Relaxed structures: NiAl2

Shear strain was applied to NiAl2 between [100] and [010]. The strain is the decrease of the right angle between them, in hundredths of a radian. Only the atoms relaxed in the strained cells.

NiAl2 (P21/m), +1.12% shear strain between [100] and [010], relaxed in PBE (GPAW):
{"group": "P-1", "cell": {"a": 2.805, "b": 4.464, "c": 6.579, "alpha": 87.46, "beta": 89.97, "gamma": 89.36}, "sites": [["Al", "2i", 0.2508, 0.3721, 0.8449], ["Al", "2i", 0.2522, 0.7532, 0.5202], ["Ni", "2i", 0.2446, 0.0958, 0.1818]]}

NiAl2 (P21/m), +2.25% shear strain between [100] and [010], relaxed in PBE (GPAW):
{"group": "P-1", "cell": {"a": 2.806, "b": 4.464, "c": 6.579, "alpha": 87.46, "beta": 89.94, "gamma": 88.71}, "sites": [["Al", "2i", 0.2515, 0.372, 0.8449], ["Al", "2i", 0.2543, 0.7533, 0.5204], ["Ni", "2i", 0.2392, 0.0958, 0.1818]]}

NiAl2 (P21/m), +3.38% shear strain between [100] and [010], relaxed in PBE (GPAW):
{"group": "P-1", "cell": {"a": 2.806, "b": 4.465, "c": 6.579, "alpha": 87.46, "beta": 89.91, "gamma": 88.06}, "sites": [["Al", "2i", 0.2521, 0.3717, 0.8449], ["Al", "2i", 0.2566, 0.7534, 0.5207], ["Ni", "2i", 0.234, 0.0957, 0.1817]]}
